Relaxed structures: TiVWMn

In TiVWMn, one Mn atom in 8 was replaced by Li or Cr. All runs used one cell of 32 atoms, in which the atoms and the lattice relaxed.

TiVWMn (F-43m), relaxed in PBEsol:
{"group": "F-43m", "cell": {"a": 5.994}, "sites": [["Mn", "4c", 0.25, 0.25, 0.25], ["Ti", "4a", 0, 0, 0], ["V", "4d", 0.25, 0.25, 0.75], ["W", "4b", 0, 0, 0.5]]}

Li substituting for Mn in TiVWMn (F-43m), 1 in 8, relaxed in r2SCAN:
{"group": "F-43m", "cell": {"a": 12.091}, "sites": [["Li", "4a", 0, 0, 0], ["Mn", "4b", 0, 0, 0.5], ["Mn", "24g", 0.0006, 0.25, 0.25], ["Ti", "16e", 0.124, 0.124, 0.624], ["Ti", "16e", 0.1252, 0.1252, 0.1252], ["V", "4c", 0.25, 0.25, 0.25], ["V", "4d", 0.25, 0.25, 0.75], ["V", "24f", 0, 0, 0.2501], ["W", "16e", 0.1255, 0.1255, 0.3745], ["W", "16e", 0.1279, 0.1279, 0.8721]]}

Li substituting for Mn in TiVWMn (F-43m), 1 in 8, relaxed in PBEsol:
{"group": "F-43m", "cell": {"a": 12.008}, "sites": [["Li", "4a", 0, 0, 0], ["Mn", "4b", 0, 0, 0.5], ["Mn", "24g", 0.0007, 0.25, 0.25], ["Ti", "16e", 0.1243, 0.1243, 0.6243], ["Ti", "16e", 0.1248, 0.1248, 0.1248], ["V", "4c", 0.25, 0.25, 0.25], ["V", "4d", 0.25, 0.25, 0.75], ["V", "24f", 0, 0, 0.2503], ["W", "16e", 0.1255, 0.1255, 0.3745], ["W", "16e", 0.1275, 0.1275, 0.8725]]}

Cr substituting for Mn in TiVWMn (F-43m), 1 in 8, relaxed in r2SCAN:
{"group": "F-43m", "cell": {"a": 12.083}, "sites": [["Cr", "4a", 0, 0, 0], ["Mn", "4b", 0, 0, 0.5], ["Mn", "24g", 0.0001, 0.25, 0.75], ["Ti", "16e", 0.1244, 0.1244, 0.6244], ["Ti", "16e", 0.1263, 0.1263, 0.1263], ["V", "4c", 0.25, 0.25, 0.25], ["V", "4d", 0.25, 0.25, 0.75], ["V", "24f", 0, 0, 0.2489], ["W", "16e", 0.1249, 0.1249, 0.3751], ["W", "16e", 0.1254, 0.1254, 0.8746]]}

Cr substituting for Mn in TiVWMn (F-43m), 1 in 8, relaxed in PBEsol:
{"group": "F-43m", "cell": {"a": 12.0}, "sites": [["Cr", "4a", 0, 0, 0], ["Mn", "4b", 0, 0, 0.5], ["Mn", "24g", 0, 0.25, 0.75], ["Ti", "16e", 0.1245, 0.1245, 0.6245], ["Ti", "16e", 0.1261, 0.1261, 0.1261], ["V", "4c", 0.25, 0.25, 0.25], ["V", "4d", 0.25, 0.25, 0.75], ["V", "24f", 0, 0, 0.2493], ["W", "16e", 0.1249, 0.1249, 0.3751], ["W", "16e", 0.1253, 0.1253, 0.8747]]}
